Trigonal TiMo2N3 from first principles

The starting structure is that of MoN (P6_3/mmc), with 1/3 of the Mo replaced by Ti in one ordered arrangement.

Method
The geometry is from PBE (420 eV cutoff) under symmetry constraints. Values from the machine-learned potential PET-OMat-S follow a separate relaxation.

Computing times, on virtual CPUs of a shared Intel Xeon (Granite Rapids) server
Method | k-points | One run
PBE | 14×14×2 | 56 s on 1 CPU
PET-OMat-S | n/a | under 1 s on 1 CPU
One run is the wall time to compute the 12-atom cell from scratch, at fixed geometry with those k-points, plus any analysis of its bands, orbitals and charges, which differs between methods.

A machine-learned potential finds that this structure, once disturbed, distorts and gains at least 6 meV per atom. The density of states is a broadened average over interpolated bands, and can be 20% or more from the value at the Fermi level itself.

Structure
data_TiMo2N3
_symmetry_space_group_name_H-M 'P-3m1'
_symmetry_Int_Tables_number 164
_cell_length_a 2.861
_cell_length_b 2.861
_cell_length_c 16.827
_cell_angle_alpha 90
_cell_angle_beta 90
_cell_angle_gamma 120
loop_
_atom_site_label
_atom_site_fract_x
_atom_site_fract_y
_atom_site_fract_z
N1 0.3333 0.6667 0.2543
N2 0.6667 0.3333 0.0841
N3 0.6667 0.3333 0.4146
Ti1 0 0 0.3345
Mo1 0 0 0.1692
Mo2 0 0 0
Mo3 0 0 0.5

Stability
At 0 K, PBE finds no imaginary vibration at the zone centre, though PET-OMat-S finds it unstable, with imaginary vibration in a supercell of 48 atoms (down to 126i cm⁻¹).

Properties
Property | PBE | PET-OMat-S
Formation energy (eV/atom) | −0.771 | −0.834
Volume per atom (Å³) | 9.94 | 9.96
Bulk modulus (GPa) | 322 | 313
Density of states within 0.4 eV of E_F (states/eV per atom) | 0.40 | n/a
Shear modulus (GPa) | 218 | 192
Highest phonon at Γ (cm⁻¹) | 591 | 568

It has no band gap in PBE, and the states at the Fermi level are mainly Mo d and Ti d.